Relaxed structures: K6AsBi

In K6AsBi, a fraction x of the K atoms was replaced by Rb. Every composition used one cell of 8 atoms with 6 of these sites, and the atoms and the lattice relaxed.

K6AsBi (P-6m2), relaxed in PBEsol (GPAW):
{"group": "P-6m2", "cell": {"a": 5.928, "c": 10.493}, "sites": [["As", "1f", "2/3", "1/3", 0.5], ["Bi", "1c", "1/3", "2/3", 0], ["K", "1a", 0, 0, 0], ["K", "1b", 0, 0, 0.5], ["K", "2h", "1/3", "2/3", 0.3377], ["K", "2i", "2/3", "1/3", 0.1781]]}

RbK5AsBi (P-6m2), relaxed in PBEsol (GPAW):
{"group": "P-6m2", "cell": {"a": 6.047, "c": 10.46}, "sites": [["As", "1f", "2/3", "1/3", 0.5], ["Bi", "1c", "1/3", "2/3", 0], ["K", "1b", 0, 0, 0.5], ["K", "2h", "1/3", "2/3", 0.3367], ["K", "2i", "2/3", "1/3", 0.1792], ["Rb", "1a", 0, 0, 0]]}

RbK5AsBi (P-6m2), relaxed in r2SCAN (VASP):
{"group": "P-6m2", "cell": {"a": 6.119, "c": 10.564}, "sites": [["As", "1f", "2/3", "1/3", 0.5], ["Bi", "1c", "1/3", "2/3", 0], ["K", "1b", 0, 0, 0.5], ["K", "2h", "1/3", "2/3", 0.3377], ["K", "2i", "2/3", "1/3", 0.1784], ["Rb", "1a", 0, 0, 0]]}

RbK5AsBi (P-6m2), relaxed in SCAN+rVV10 (VASP):
{"group": "P-6m2", "cell": {"a": 6.064, "c": 10.481}, "sites": [["As", "1f", "2/3", "1/3", 0.5], ["Bi", "1c", "1/3", "2/3", 0], ["K", "1b", 0, 0, 0.5], ["K", "2h", "1/3", "2/3", 0.3382], ["K", "2i", "2/3", "1/3", 0.1774], ["Rb", "1a", 0, 0, 0]]}

Rb4K2AsBi (P3m1), relaxed in PBEsol (GPAW):
{"group": "P3m1", "cell": {"a": 6.182, "c": 10.71}, "sites": [["As", "1a", 0, 0, 0.4955], ["Bi", "1c", "2/3", "1/3", 0.9973], ["K", "1a", 0, 0, 0.1792], ["K", "1c", "2/3", "1/3", 0.6654], ["Rb", "1a", 0, 0, 0.8215], ["Rb", "1b", "1/3", "2/3", 0.0029], ["Rb", "1b", "1/3", "2/3", 0.5001], ["Rb", "1c", "2/3", "1/3", 0.3379]]}

Rb4K2AsBi (P3m1), relaxed in r2SCAN (VASP):
{"group": "P3m1", "cell": {"a": 6.254, "c": 10.814}, "sites": [["As", "1a", 0, 0, 0.4958], ["Bi", "1c", "2/3", "1/3", 0.998], ["K", "1a", 0, 0, 0.1788], ["K", "1c", "2/3", "1/3", 0.6647], ["Rb", "1a", 0, 0, 0.8224], ["Rb", "1b", "1/3", "2/3", 0.0017], ["Rb", "1b", "1/3", "2/3", 0.4987], ["Rb", "1c", "2/3", "1/3", 0.3399]]}

Rb4K2AsBi (P3m1), relaxed in SCAN+rVV10 (VASP):
{"group": "P3m1", "cell": {"a": 6.193, "c": 10.715}, "sites": [["As", "1a", 0, 0, 0.4959], ["Bi", "1c", "2/3", "1/3", 0.9981], ["K", "1a", 0, 0, 0.1776], ["K", "1c", "2/3", "1/3", 0.6636], ["Rb", "1a", 0, 0, 0.8236], ["Rb", "1b", "1/3", "2/3", 0.0024], ["Rb", "1b", "1/3", "2/3", 0.4983], ["Rb", "1c", "2/3", "1/3", 0.3405]]}

Rb5KAsBi (P3m1), relaxed in PBEsol (GPAW):
{"group": "P3m1", "cell": {"a": 6.207, "c": 10.846}, "sites": [["As", "1c", "2/3", "1/3", 0.5007], ["Bi", "1b", "1/3", "2/3", 0.9962], ["K", "1b", "1/3", "2/3", 0.667], ["Rb", "1a", 0, 0, 0.5057], ["Rb", "1a", 0, 0, 0.9944], ["Rb", "1b", "1/3", "2/3", 0.3391], ["Rb", "1c", "2/3", "1/3", 0.1758], ["Rb", "1c", "2/3", "1/3", 0.8211]]}

Rb5KAsBi (P3m1), relaxed in r2SCAN (VASP):
{"group": "P3m1", "cell": {"a": 6.278, "c": 10.955}, "sites": [["As", "1c", "2/3", "1/3", 0.5012], ["Bi", "1b", "1/3", "2/3", 0.996], ["K", "1b", "1/3", "2/3", 0.6658], ["Rb", "1a", 0, 0, 0.5055], ["Rb", "1a", 0, 0, 0.9937], ["Rb", "1b", "1/3", "2/3", 0.3404], ["Rb", "1c", "2/3", "1/3", 0.1753], ["Rb", "1c", "2/3", "1/3", 0.8222]]}

Rb5KAsBi (P3m1), relaxed in SCAN+rVV10 (VASP):
{"group": "P3m1", "cell": {"a": 6.217, "c": 10.855}, "sites": [["As", "1c", "2/3", "1/3", 0.5014], ["Bi", "1b", "1/3", "2/3", 0.996], ["K", "1b", "1/3", "2/3", 0.6652], ["Rb", "1a", 0, 0, 0.5049], ["Rb", "1a", 0, 0, 0.9932], ["Rb", "1b", "1/3", "2/3", 0.341], ["Rb", "1c", "2/3", "1/3", 0.175], ["Rb", "1c", "2/3", "1/3", 0.8233]]}

Rb6AsBi (P-6m2), relaxed in PBEsol (GPAW):
{"group": "P-6m2", "cell": {"a": 6.225, "c": 10.986}, "sites": [["As", "1f", "2/3", "1/3", 0.5], ["Bi", "1c", "1/3", "2/3", 0], ["Rb", "1a", 0, 0, 0], ["Rb", "1b", 0, 0, 0.5], ["Rb", "2h", "1/3", "2/3", 0.337], ["Rb", "2i", "2/3", "1/3", 0.1774]]}

Rb6AsBi (P-6m2), relaxed in r2SCAN (VASP):
{"group": "P-6m2", "cell": {"a": 6.294, "c": 11.099}, "sites": [["As", "1f", "2/3", "1/3", 0.5], ["Bi", "1c", "1/3", "2/3", 0], ["Rb", "1a", 0, 0, 0], ["Rb", "1b", 0, 0, 0.5], ["Rb", "2h", "1/3", "2/3", 0.3383], ["Rb", "2i", "2/3", "1/3", 0.1767]]}

Rb6AsBi (P-6m2), relaxed in SCAN+rVV10 (VASP):
{"group": "P-6m2", "cell": {"a": 6.231, "c": 10.997}, "sites": [["As", "1f", "2/3", "1/3", 0.5], ["Bi", "1c", "1/3", "2/3", 0], ["Rb", "1a", 0, 0, 0], ["Rb", "1b", 0, 0, 0.5], ["Rb", "2h", "1/3", "2/3", 0.3384], ["Rb", "2i", "2/3", "1/3", 0.1767]]}
